Trigonal Na2BaBe2F8 from first principles

Na2BaBe2F8 was modelled from K2SrBe2F8 (R-3m) by replacing K by Na, then replacing Sr by Ba.

Method
HSE06: hybrid DFT (VASP), gave the structure
r2SCAN: meta-GGA DFT (VASP), relaxed for itself
PET-MAD-S 1.6: machine-learned potential, relaxed for itself
mBJ: DFT with a model potential (VASP), at the HSE06 geometry

Computing times, on virtual CPUs of a shared Intel Xeon server
Method | k-points | One run
HSE06 (VASP) | 3×3×3 | 6.3 min on 12 CPUs
r2SCAN (VASP) | 6×6×6 | 4.1 min on 4 CPUs
mBJ (VASP) | 6×6×6 | 10 min on 1 CPU
PBE0 (VASP) | 3×3×3 | 3.3 min on 12 CPUs
HSE06+BSE (VASP) | 4×4×4 | 9.8 min on 16 CPUs
PET-MAD-S 1.6 | n/a | under 1 s on 1 CPU
One run is the wall time to compute the 13-atom cell from scratch, at fixed geometry with those k-points, plus any analysis of its bands, orbitals and charges, which differs between methods. Semilocal runs correct the energies, forces and stresses of HSE06 (VASP) for a coarse k-mesh, and a single run's time leaves them out. The time of a method with +BSE in its name includes its semilocal bands and screening, but not the run whose gap it borrows.

A machine-learned potential finds that this structure, once disturbed, distorts and gains at least 27 meV per atom. The HSE06 k-mesh is coarse, which can put its gap about 0.05 eV off.

Structure
Trigonal, R-3m (No. 166, hexagonal axes), with a = 5.311 Å, c = 19.995 Å
Be 6c (0, 0, 0.4129)
F 6c (0, 0, 0.3340), 18h (0.1747, 0.3494, 0.1046)
Na 6c (0, 0, 0.1960)
Ba 3a (0, 0, 0)

Ba has 6 F at 2.64 Å; Be has 4 F at 1.54 to 1.58 Å.

Properties
Property | HSE06 | r2SCAN | PET-MAD-S 1.6 | mBJ
Band gap (eV) | 9.14 | 7.99 | n/a | 10.47
Formation energy (eV/atom) | −3.419 | −3.553 | −3.569 | n/a
Volume per atom (Å³) | 12.53 | 12.12 | 12.22 | n/a
Bulk modulus (GPa) | n/a | n/a | 51 | n/a
Harmonic-mean electron mass (m_e) | 0.558 | 0.560 | n/a | n/a

In HSE06 the valence edge is mainly F p; the conduction edge is mainly Na s and F s. Excitons were added by the Bethe-Salpeter equation (HSE06+BSE, in VASP), on PBEsol bands moved rigidly to the gap of HSE06. In tests, such excitons' binding energies lay up to 35% above those of published calculations. The ions are held still. In a polar crystal their screening weakens the real binding, at times severalfold if it is well under 1 eV. The equation's k-mesh and limited bands can put its refractive index 5% off, or 10% near the absorption edge. HSE06's gap is often 1 to 3 eV too narrow in a wide-gap crystal, and about 1 eV in a thin film, which puts the excitons too low by as much, and an index up to 15% too high. In HSE06+BSE, the lowest direct exciton's binding energy is 1.63 eV, the lowest bright exciton's energy is 7.51 eV and the mean refractive index at 589 nm is 1.47. The binding energy counts from the smallest direct gap, and that exciton is bright.

Stability
At 0 K, PET-MAD-S 1.6 finds it unstable, with imaginary vibration at the zone centre (down to 136i cm⁻¹).